Relaxed structures: Mg2CdHgSe4

In Mg2CdHgSe4, one Hg atom in 4 was replaced by Al, Ga or Sb. All runs used one cell of 32 atoms, in which the atoms and the lattice relaxed.

Mg2CdHgSe4 (P1), relaxed in r2SCAN:
32
Lattice="-5.7985 -2.1467 -7.2557 -7.0981 6.4397 0.0089 8.3983 2.1471 -7.2739" pbc="T T T"
Se -3.926 4.293 -13.222
Hg -1.282 4.294 -12.753
Se -0.652 2.147 -11.291
Cd 1.97 2.147 -10.869
Cd -5.128 4.293 -10.86
Se 2.638 4.294 -9.456
Se -4.46 2.147 -9.447
Se -4.46 6.44 -9.447
Mg -1.926 2.146 -9.051
Mg -1.925 6.44 -9.052
Mg -9.024 4.293 -9.042
Se -1.232 0 -7.801
Se -8.331 2.146 -7.792
Se 5.866 2.147 -7.81
Se -1.232 4.293 -7.801
Mg 1.289 0 -7.263
Mg -5.81 2.146 -7.254
Mg 8.387 2.147 -7.272
Mg 1.289 4.293 -7.263
Se -5.226 0 -5.957
Se 1.872 2.147 -5.967
Se -5.226 4.293 -5.958
Hg -2.582 0.001 -5.488
Hg 4.516 2.148 -5.497
Hg -2.582 4.294 -5.488
Se -1.952 2.147 -4.026
Se -9.05 4.294 -4.017
Se -1.952 6.441 -4.026
Cd 0.67 2.147 -3.604
Cd -6.428 4.293 -3.595
Se -5.76 6.44 -2.182
Mg -3.225 2.146 -1.787

Mg2CdHgSe4 (P1), relaxed in PBEsol:
32
Lattice="-5.7708 -2.1388 -7.2039 -7.0668 6.4157 0.011 8.3639 2.1395 -7.2265" pbc="T T T"
Se -3.89 4.277 -13.116
Hg -1.27 4.279 -12.659
Se -0.636 2.14 -11.227
Cd 1.961 2.139 -10.796
Cd -5.106 4.277 -10.785
Se -4.449 2.139 -9.396
Se 2.618 4.278 -9.407
Se -4.449 6.416 -9.396
Mg -1.918 2.138 -8.994
Mg -8.985 4.277 -8.983
Mg -1.917 6.416 -8.994
Se -1.232 0 -7.738
Se -8.299 2.138 -7.727
Se 5.835 2.139 -7.75
Se -1.232 4.277 -7.738
Mg 1.286 0 -7.207
Mg -5.781 2.138 -7.196
Mg 8.353 2.139 -7.218
Mg 1.286 4.277 -7.207
Se -5.187 0 -5.9
Se 1.881 2.139 -5.912
Se -5.187 4.277 -5.9
Hg 4.501 2.14 -5.455
Hg -2.567 0.001 -5.443
Hg -2.566 4.278 -5.444
Se -1.933 2.139 -4.012
Se -9 4.278 -4
Se -1.932 6.417 -4.012
Cd 0.665 2.139 -3.581
Cd -6.402 4.277 -3.57
Se -5.746 6.416 -2.181
Mg -3.214 2.138 -1.779

Al substituting for Hg in Mg2CdHgSe4 (P1), 1 in 4, relaxed in r2SCAN:
32
Lattice="-5.7668 -2.1538 -7.2061 -7.0862 6.4809 0.0246 8.3814 2.1399 -7.2432" pbc="T T T"
Se -3.92 4.326 -13.184
Hg -1.246 4.29 -12.619
Se -0.651 2.133 -11.139
Cd 1.966 2.133 -10.779
Cd -5.117 4.261 -10.842
Se -4.424 2.158 -9.375
Se 2.625 4.299 -9.372
Se -4.439 6.408 -9.424
Mg -8.979 4.294 -9.03
Mg -1.917 6.466 -8.977
Mg -1.905 2.104 -8.91
Se 5.855 2.182 -7.867
Se -1.155 -0.077 -7.78
Se -8.265 2.204 -7.727
Se -1.378 4.306 -7.518
Mg -5.757 2.159 -7.185
Mg 1.252 4.312 -7.191
Mg -5.734 6.452 -7.214
Se 1.827 2.141 -5.969
Se -5.245 0.004 -5.909
Se -4.971 4.313 -5.853
Hg -2.577 -0.049 -5.457
Hg 4.521 2.203 -5.509
Al -2.575 4.316 -5.393
Se -2.025 2.35 -4.125
Se -2.009 6.287 -4.145
Se -8.967 4.32 -3.933
Cd 0.631 2.208 -3.622
Cd -6.366 4.336 -3.503
Se -5.749 6.547 -2.189
Mg -3.211 2.237 -1.787
Mg -0.03 0.023 -0.024

Al substituting for Hg in Mg2CdHgSe4 (P1), 1 in 4, relaxed in PBEsol:
32
Lattice="-5.7442 -2.1419 -7.1686 -7.0628 6.4529 0.0257 8.3475 2.1224 -7.2029" pbc="T T T"
Se -3.883 4.302 -13.095
Hg -1.245 4.273 -12.542
Se -0.644 2.112 -11.111
Cd -5.102 4.239 -10.785
Cd 1.951 2.115 -10.722
Se -4.437 6.376 -9.387
Se -4.417 2.149 -9.338
Se 2.601 4.27 -9.338
Mg -8.956 4.278 -8.98
Mg -1.898 2.094 -8.876
Mg -1.916 6.435 -8.941
Se 5.818 2.162 -7.794
Se -1.16 -0.073 -7.719
Se -8.246 2.196 -7.667
Se -1.372 4.285 -7.487
Mg 1.246 4.29 -7.151
Mg -5.714 6.417 -7.169
Mg -5.737 2.151 -7.143
Se -5.205 0.006 -5.861
Se 1.834 2.127 -5.92
Se -4.958 4.291 -5.806
Hg 4.485 2.174 -5.474
Hg -2.571 -0.038 -5.433
Al -2.56 4.292 -5.359
Se -2.005 2.31 -4.105
Se -1.992 6.281 -4.125
Se -8.928 4.315 -3.937
Cd 0.625 2.198 -3.6
Cd -6.346 4.317 -3.486
Se -5.745 6.518 -2.187
Mg -3.205 2.224 -1.773
Mg -0.029 0.02 -0.015

Ga substituting for Hg in Mg2CdHgSe4 (P1), 1 in 4, relaxed in r2SCAN:
32
Lattice="-5.7643 -2.1589 -7.1979 -7.0801 6.494 0.0227 8.3767 2.1491 -7.2353" pbc="T T T"
Se -3.921 4.334 -13.165
Hg -1.265 4.303 -12.629
Se -0.643 2.171 -11.14
Cd 1.978 2.152 -10.777
Cd -5.117 4.289 -10.812
Se -4.429 2.162 -9.376
Se 2.632 4.316 -9.369
Se -4.438 6.445 -9.41
Mg -8.973 4.312 -9.013
Mg -1.917 6.483 -8.959
Mg -1.909 2.124 -8.913
Se -1.171 -0.061 -7.768
Se 5.851 2.187 -7.838
Se -8.267 2.203 -7.723
Se -1.355 4.319 -7.553
Mg -5.754 2.163 -7.179
Mg 1.255 4.32 -7.192
Mg -5.741 6.476 -7.202
Se 1.839 2.153 -5.958
Se -5.223 0.003 -5.911
Se -5.009 4.324 -5.866
Hg 4.525 2.224 -5.477
Hg -2.557 -0.069 -5.43
Ga -2.564 4.323 -5.378
Se -2.014 2.295 -4.112
Se -2 6.356 -4.131
Se -8.973 4.298 -3.929
Cd 0.634 2.197 -3.61
Cd -6.364 4.336 -3.52
Se -5.745 6.539 -2.188
Mg -3.203 2.224 -1.781
Mg -0.025 0.02 -0.02

Ga substituting for Hg in Mg2CdHgSe4 (P1), 1 in 4, relaxed in PBEsol:
32
Lattice="-5.7452 -2.1454 -7.1662 -7.0576 6.4546 0.023 8.3472 2.1326 -7.2011" pbc="T T T"
Se -3.887 4.301 -13.081
Hg -1.259 4.283 -12.565
Se -0.636 2.144 -11.125
Cd -5.105 4.263 -10.759
Cd 1.962 2.134 -10.728
Se -4.437 6.407 -9.375
Se -4.425 2.149 -9.343
Se 2.612 4.285 -9.344
Mg -8.95 4.287 -8.971
Mg -1.902 2.116 -8.894
Mg -1.913 6.44 -8.933
Se 5.823 2.163 -7.776
Se -1.18 -0.053 -7.718
Se -8.253 2.186 -7.672
Se -1.343 4.291 -7.533
Mg 1.254 4.292 -7.16
Mg -5.726 6.431 -7.16
Mg -5.739 2.152 -7.142
Se -5.188 0.003 -5.865
Se 1.846 2.137 -5.908
Se -4.999 4.295 -5.824
Hg 4.492 2.191 -5.458
Hg -2.555 -0.049 -5.42
Ga -2.549 4.295 -5.355
Se -1.989 2.258 -4.089
Se -1.978 6.338 -4.108
Se -8.941 4.292 -3.939
Cd 0.63 2.181 -3.585
Cd -6.35 4.31 -3.511
Se -5.739 6.495 -2.184
Mg -3.197 2.203 -1.771
Mg -0.02 0.015 -0.007

Sb substituting for Hg in Mg2CdHgSe4 (P1), 1 in 4, spin-polarized, relaxed in r2SCAN:
32
Lattice="-5.8264 -2.1336 -7.2856 -7.1411 6.453 0.0007 8.4457 2.1572 -7.3162" pbc="T T T"
Se -3.935 4.386 -13.252
Hg -1.282 4.278 -12.813
Se -0.641 2.131 -11.378
Cd 1.972 2.195 -10.91
Cd -5.231 4.373 -10.913
Se -4.478 2.248 -9.473
Se 2.697 4.349 -9.52
Se -4.495 6.504 -9.474
Mg -1.927 2.216 -9.149
Mg -9.023 4.344 -9.117
Mg -1.95 6.56 -9.12
Se -1.069 4.385 -8.033
Se -1.257 0.075 -7.865
Se -8.389 2.193 -7.818
Se 5.905 2.184 -7.794
Mg -5.833 -2.087 -7.257
Mg 1.257 0.122 -7.301
Mg -5.866 2.192 -7.29
Mg 1.405 4.373 -7.29
Se -5.246 0.066 -5.957
Se 1.924 2.22 -5.975
Se -5.506 4.392 -5.971
Sb -2.786 3.72 -5.905
Hg -2.588 -0.083 -5.561
Hg 4.599 1.999 -5.424
Se -1.989 6.285 -4.083
Se -9.125 4.294 -4.032
Se -1.88 2.013 -3.937
Cd 0.77 2.209 -3.594
Cd -6.526 4.374 -3.505
Se -5.76 6.51 -2.151
Mg -3.228 2.163 -1.735

Sb substituting for Hg in Mg2CdHgSe4 (P1), 1 in 4, spin-polarized, relaxed in PBEsol:
32
Lattice="-5.7959 -2.0964 -7.2143 -7.1222 6.4305 -0.0109 8.4156 2.1542 -7.266" pbc="T T T"
Se -3.898 4.413 -13.132
Hg -1.268 4.294 -12.694
Se -0.629 2.144 -11.295
Cd -5.237 4.357 -10.852
Cd 1.962 2.197 -10.828
Se 2.672 4.347 -9.468
Se -4.462 2.28 -9.397
Se -4.51 6.483 -9.439
Mg -1.915 2.236 -9.067
Mg -8.976 4.331 -9.085
Mg -1.965 6.56 -9.078
Se -1.074 4.41 -7.949
Se -1.256 0.083 -7.809
Se -8.354 2.222 -7.734
Se 5.878 2.186 -7.726
Mg -5.8 -2.046 -7.18
Mg 1.25 0.141 -7.245
Mg -5.835 2.215 -7.212
Mg 1.406 4.372 -7.231
Se -5.202 0.099 -5.883
Se 1.926 2.225 -5.915
Se -5.458 4.414 -5.901
Sb -2.763 3.718 -5.839
Hg -2.564 -0.018 -5.508
Hg 4.569 2.001 -5.389
Se -2.008 6.19 -4.163
Se -9.086 4.315 -4.023
Se -1.839 2.02 -3.886
Cd 0.788 2.202 -3.551
Cd -6.519 4.367 -3.473
Se -5.741 6.489 -2.152
Mg -3.229 2.161 -1.71
